Relaxed structures: Zr2Rh

In Zr2Rh, one Rh atom in 8 was replaced by Fe, Pd or Au. All runs used one cell of 24 atoms, in which the atoms and the lattice relaxed.

Zr2Rh (I4/mcm), relaxed in r2SCAN (VASP):
{"group": "I4/mcm", "cell": {"a": 6.495, "c": 5.649}, "sites": [["Rh", "4a", 0, 0, 0.25], ["Zr", "8h", 0.1667, 0.3333, 0]]}

Fe substituting for Rh in Zr2Rh (I4/mcm), 1 in 8, relaxed in r2SCAN (VASP):
{"group": "I422", "cell": {"a": 9.13, "c": 11.406}, "sites": [["Fe", "2b", 0, 0, 0.5], ["Rh", "2a", 0, 0, 0], ["Rh", "4c", 0, 0.5, 0], ["Rh", "4d", 0, 0.5, 0.25], ["Rh", "4e", 0, 0, 0.2485], ["Zr", "16k", 0.0777, 0.2438, 0.3778], ["Zr", "16k", 0.081, 0.2517, 0.8753]]}

Fe substituting for Rh in Zr2Rh (I4/mcm), 1 in 8, relaxed in PBEsol (GPAW):
{"group": "I422", "cell": {"a": 9.082, "c": 11.088}, "sites": [["Fe", "2b", 0, 0, 0.5], ["Rh", "2a", 0, 0, 0], ["Rh", "4c", 0, 0.5, 0], ["Rh", "4d", 0, 0.5, 0.25], ["Rh", "4e", 0, 0, 0.2488], ["Zr", "16k", 0.0826, 0.244, 0.3777], ["Zr", "16k", 0.0869, 0.2514, 0.8754]]}

Pd substituting for Rh in Zr2Rh (I4/mcm), 1 in 8, relaxed in r2SCAN (VASP):
{"group": "I422", "cell": {"a": 9.219, "c": 11.203}, "sites": [["Pd", "2b", 0, 0, 0.5], ["Rh", "2a", 0, 0, 0], ["Rh", "4c", 0, 0.5, 0], ["Rh", "4d", 0, 0.5, 0.25], ["Rh", "4e", 0, 0, 0.2524], ["Zr", "16k", 0.0842, 0.2494, 0.8748], ["Zr", "16k", 0.0867, 0.2531, 0.3742]]}

Pd substituting for Rh in Zr2Rh (I4/mcm), 1 in 8, relaxed in PBEsol (GPAW):
{"group": "I422", "cell": {"a": 9.157, "c": 10.997}, "sites": [["Pd", "2b", 0, 0, 0.5], ["Rh", "2a", 0, 0, 0], ["Rh", "4c", 0, 0.5, 0], ["Rh", "4d", 0, 0.5, 0.25], ["Rh", "4e", 0, 0, 0.2521], ["Zr", "16k", 0.087, 0.2496, 0.8749], ["Zr", "16k", 0.0886, 0.2526, 0.3742]]}

Au substituting for Rh in Zr2Rh (I4/mcm), 1 in 8, relaxed in r2SCAN (VASP):
{"group": "I422", "cell": {"a": 9.251, "c": 11.199}, "sites": [["Au", "2b", 0, 0, 0.5], ["Rh", "2a", 0, 0, 0], ["Rh", "4c", 0, 0.5, 0], ["Rh", "4d", 0, 0.5, 0.25], ["Rh", "4e", 0, 0, 0.2512], ["Zr", "16k", 0.0848, 0.2487, 0.8752], ["Zr", "16k", 0.0871, 0.2557, 0.3731]]}

Au substituting for Rh in Zr2Rh (I4/mcm), 1 in 8, relaxed in PBEsol (GPAW):
{"group": "I422", "cell": {"a": 9.185, "c": 11.003}, "sites": [["Au", "2b", 0, 0, 0.5], ["Rh", "2a", 0, 0, 0], ["Rh", "4c", 0, 0.5, 0], ["Rh", "4d", 0, 0.5, 0.25], ["Rh", "4e", 0, 0, 0.2506], ["Zr", "16k", 0.0874, 0.2489, 0.8753], ["Zr", "16k", 0.0886, 0.2552, 0.373]]}
